Relaxed structures: Ga3AlP2Sb2

One point defect at a time was put into Ga3AlP2Sb2: Ga vacancy (site 1 of 3); Sb vacancy (next to 1 Al and 3 Ga); P-on-Sb antisite (next to 4 Ga). The perfect cell has 32 atoms. Its lattice was held, and the atoms relaxed.

A neutral Ga vacancy (site 1 of 3) in Ga3AlP2Sb2 (Pm), 32-atom cell, relaxed in r2SCAN:
31
Lattice="-6.6982 0 7.084 6.7138 0 7.0989 -6.706 8.1707 -0.0074" pbc="T T T"
Ga -0.042 0.053 0.977
Sb -4.245 4.16 1.153
Sb -0.888 2.043 2.434
Ga -3.494 2.043 2.537
Ga -3.46 6.26 2.582
P -4.206 2.043 4.769
P 2.567 2.043 4.768
Al 0.198 2.043 4.9
Al -6.578 6.122 4.857
P -4.148 6.149 4.854
Ga -3.244 0.025 5.803
P -0.809 0.001 5.781
Ga 3.463 0.071 5.789
P -7.498 4.073 5.805
Ga -3.244 4.06 5.803
P -0.809 4.085 5.781
Ga -0.146 0.062 8.046
Ga -0.146 4.023 8.046
Ga -6.741 4.032 8.061
Sb -4.237 8.096 8.245
Sb -4.091 0.383 8.327
Sb -4.091 3.703 8.327
Sb -1.189 2.043 9.415
Sb -7.532 6.13 9.449
Sb -0.826 6.126 9.456
Ga -3.452 5.996 9.674
Al 0.06 2.043 11.864
Al -6.57 6.134 11.948
P -4.14 6.107 11.945
P -0.784 0.012 12.904
Ga -3.235 4.014 12.873

A neutral Ga vacancy (site 1 of 3) in Ga3AlP2Sb2 (Pm), 32-atom cell, relaxed in PBEsol:
31
Lattice="-6.6626 0 7.0664 6.6806 0 7.0837 -6.6716 8.1485 -0.0086" pbc="T T T"
Ga -0.027 0.052 0.972
Sb -4.227 4.138 1.138
Sb -0.881 2.037 2.432
Ga -3.482 2.037 2.542
Ga -3.453 6.231 2.575
P 2.589 2.037 4.67
P -4.187 2.037 4.775
Al -6.539 6.107 4.849
Al 0.217 2.037 4.885
P -4.118 6.13 4.853
Ga -3.229 0.025 5.803
P -0.804 0.008 5.761
Ga 3.45 0.08 5.761
Ga -3.228 4.049 5.803
P -7.456 4.062 5.789
P -0.804 4.066 5.761
Ga -0.159 0.089 8.03
Ga -6.69 4.023 8.038
Ga -0.159 3.986 8.03
Sb -4.218 8.085 8.213
Sb -4.044 0.397 8.337
Sb -4.044 3.677 8.337
Sb -1.271 2.037 9.411
Sb -7.491 6.117 9.425
Sb -0.819 6.106 9.433
Ga -3.444 5.992 9.65
Al 0.059 2.037 11.831
Al -6.53 6.116 11.924
P -4.109 6.093 11.928
Ga -3.213 3.994 12.828
P -0.776 0.013 12.873

A neutral Sb vacancy (next to 1 Al and 3 Ga) in Ga3AlP2Sb2 (Pm), 32-atom cell, spin-polarized, relaxed in r2SCAN:
31
Lattice="-6.6982 0 7.084 6.7138 0 7.0989 -6.706 8.1707 -0.0074" pbc="T T T"
Ga -6.819 8.061 1
Sb -4.341 4.065 1.161
Sb -0.866 2.043 2.341
Ga -3.462 2.043 2.518
Ga -3.474 6.125 2.537
P -4.159 2.043 4.808
Al 0.142 2.043 4.778
P 2.587 2.043 4.765
Al -6.582 6.143 4.821
P -4.154 6.145 4.805
Al -6.489 2.043 5.253
P -0.797 0.038 5.784
Ga 3.429 0.033 5.825
P -0.797 4.047 5.784
P -7.534 4.105 5.8
Ga -3.213 4.109 5.773
Ga -9.919 8.147 5.766
Ga -0.256 0.637 8.094
Ga -0.256 3.449 8.094
Ga -6.812 4.195 8.091
Sb -4.176 0.033 8.237
Sb -4.176 4.052 8.237
Sb 2.373 0.021 8.259
Sb -0.852 5.854 9.421
Sb -7.558 6.402 9.413
Ga -3.151 2.043 9.626
Ga -3.466 6.131 9.629
Al -6.575 6.113 11.913
P -4.146 6.111 11.897
Ga -3.27 4.053 12.909
P -7.527 8.151 12.892

A neutral Sb vacancy (next to 1 Al and 3 Ga) in Ga3AlP2Sb2 (Pm), 32-atom cell, spin-polarized, relaxed in PBEsol (doubtful):
31
Lattice="-6.6626 0 7.0664 6.6806 0 7.0837 -6.6716 8.1485 -0.0086" pbc="T T T"
Ga -6.768 8.066 0.989
Sb -4.37 4.052 1.156
Sb -0.868 2.037 2.353
Ga -3.463 2.037 2.51
Ga -3.47 6.109 2.521
P 2.632 2.037 4.709
P -4.15 2.037 4.789
Al 0.181 2.037 4.78
Al -6.55 6.136 4.826
P -4.13 6.134 4.793
Al -6.492 2.037 5.185
Ga -3.206 4.096 5.746
Ga -9.878 8.127 5.737
Ga 3.404 0.039 5.814
P -0.795 0.051 5.784
P -0.795 4.024 5.784
P -7.506 4.1 5.787
Ga -0.337 0.629 8.116
Ga -0.337 3.446 8.116
Ga -6.759 4.157 8.064
Sb 2.311 0.022 8.239
Sb -4.121 0.075 8.222
Sb -4.121 4 8.222
Sb -0.84 5.869 9.403
Sb -7.511 6.354 9.395
Ga -2.893 2.037 9.577
Ga -3.461 6.114 9.596
Al -6.541 6.086 11.901
P -4.121 6.089 11.868
Ga -3.259 4.036 12.88
P -7.497 8.123 12.863

A neutral P-on-Sb antisite (next to 4 Ga) in Ga3AlP2Sb2 (Pm), 32-atom cell, relaxed in r2SCAN:
32
Lattice="-6.6982 0 7.084 6.7138 0 7.0989 -6.706 8.1707 -0.0074" pbc="T T T"
Ga 0.07 0 1.008
Sb -4.236 4.09 1.145
Sb -0.824 2.027 2.39
Ga -3.547 6.277 2.418
Ga -3.443 2.036 2.578
P -4.155 6.177 4.746
P 2.551 1.994 4.754
P -4.157 2.037 4.853
Al 0.114 2.028 4.878
Al -6.592 6.142 4.87
Ga 3.517 0 5.801
P -7.511 4.084 5.805
Ga -3.237 4.121 5.764
P -0.805 4.087 5.813
P -0.85 0 5.851
Ga -3.299 0 5.957
Ga -0.099 0 8.085
Ga -6.85 4.107 8.076
Ga -0.144 4.063 8.084
P -4.225 0 8.227
Sb 2.504 0 8.246
Sb -4.228 4.081 8.236
Ga -3.54 1.893 9.509
Sb -0.912 2.018 9.483
Sb -0.816 6.144 9.482
Sb -7.618 6.153 9.476
Ga -3.435 6.135 9.67
Al 0.128 2.044 11.947
Al -6.578 6.127 11.94
P -4.15 6.133 11.944
P -0.732 0 12.943
Ga -3.23 4.049 12.855

A neutral P-on-Sb antisite (next to 4 Ga) in Ga3AlP2Sb2 (Pm), 32-atom cell, relaxed in PBEsol:
32
Lattice="-6.6626 0 7.0664 6.6806 0 7.0837 -6.6716 8.1485 -0.0086" pbc="T T T"
Ga 0.068 0 0.995
Sb -4.213 4.073 1.141
Sb -0.815 2.021 2.386
Ga -3.543 6.261 2.416
Ga -3.428 2.028 2.584
P 2.546 1.987 4.749
P -4.125 6.162 4.74
P -4.128 2.032 4.853
Al 0.12 2.021 4.871
Al -6.552 6.127 4.862
Ga -3.218 4.113 5.747
P -0.85 0 5.829
Ga 3.508 0 5.785
P -7.472 4.073 5.782
P -0.801 4.075 5.791
Ga -3.282 0 5.946
Ga -6.822 4.099 8.048
Ga -0.101 0 8.057
Ga -0.15 4.05 8.057
P -4.203 0 8.205
Sb 2.496 0 8.224
Sb -4.204 4.075 8.216
Ga -3.534 1.888 9.491
Sb -0.911 2.011 9.463
Sb -7.582 6.138 9.455
Sb -0.806 6.128 9.461
Ga -3.419 6.12 9.659
Al 0.135 2.04 11.919
Al -6.536 6.109 11.91
P -4.119 6.116 11.928
Ga -3.209 4.035 12.822
P -0.723 0 12.905
